Relaxed structures: C4H6N10

In C4H6N10, every N atom was replaced by P or As. Each began in the structure of C4H6N10, and the atoms and the lattice relaxed within its symmetry.

C4H6N10 (P21/c), relaxed in r2SCAN+D3(BJ):
{"group": "P2_1/c", "cell": {"a": 3.5, "b": 12.082, "c": 8.766, "beta": 105.79}, "sites": [["C", "4e", 0.2226, 0.6112, 0.6139], ["C", "4e", 0.2793, 0.7152, 0.1278], ["H", "4e", 0.1444, 0.5838, 0.9849], ["H", "4e", 0.2833, 0.2253, 0.1394], ["H", "4e", 0.4292, 0.5538, 0.173], ["N", "4e", 0.0888, 0.7052, 0.5317], ["N", "4e", 0.124, 0.504, 0.5679], ["N", "4e", 0.2366, 0.6059, 0.1003], ["N", "4e", 0.4796, 0.628, 0.7548], ["N", "4e", 0.4871, 0.2392, 0.7379]]}

C4H6N10 (P21/c), relaxed in rVV10:
{"group": "P2_1/c", "cell": {"a": 3.519, "b": 12.132, "c": 8.76, "beta": 105.1}, "sites": [["C", "4e", 0.2212, 0.6114, 0.6147], ["C", "4e", 0.2802, 0.7143, 0.129], ["H", "4e", 0.1541, 0.5824, 0.9848], ["H", "4e", 0.2839, 0.2251, 0.138], ["H", "4e", 0.4296, 0.552, 0.1743], ["N", "4e", 0.0902, 0.7059, 0.5325], ["N", "4e", 0.1236, 0.5039, 0.5683], ["N", "4e", 0.2386, 0.6045, 0.1011], ["N", "4e", 0.4766, 0.6278, 0.7562], ["N", "4e", 0.4887, 0.2397, 0.7363]]}

C4H6P10 (P21/c), relaxed in rVV10:
{"group": "P2_1/c", "cell": {"a": 4.241, "b": 14.7, "c": 10.373, "beta": 93.27}, "sites": [["C", "4e", 0.1017, 0.7065, 0.1499], ["C", "4e", 0.1948, 0.6113, 0.6348], ["H", "4e", 0.0365, 0.5921, 0.9791], ["H", "4e", 0.2326, 0.5428, 0.157], ["H", "4e", 0.4445, 0.1726, 0.1759], ["P", "4e", 0.0298, 0.2016, 0.9433], ["P", "4e", 0.044, 0.0922, 0.3876], ["P", "4e", 0.1885, 0.0033, 0.072], ["P", "4e", 0.2988, 0.7336, 0.2985], ["P", "4e", 0.4481, 0.6275, 0.7727]]}

C4H6As10 (P21/c), relaxed in rVV10:
{"group": "P2_1/c", "cell": {"a": 4.07, "b": 15.676, "c": 11.303, "beta": 93.91}, "sites": [["As", "4e", 0.0091, 0.1954, 0.9429], ["As", "4e", 0.044, 0.0975, 0.401], ["As", "4e", 0.2499, 0.0094, 0.0763], ["As", "4e", 0.3126, 0.7291, 0.3047], ["As", "4e", 0.4908, 0.6217, 0.7852], ["C", "4e", 0.1341, 0.7106, 0.1452], ["C", "4e", 0.2464, 0.6068, 0.6412], ["H", "4e", 0.137, 0.5919, 0.9809], ["H", "4e", 0.2308, 0.5458, 0.1684], ["H", "4e", 0.3652, 0.1773, 0.1913]]}
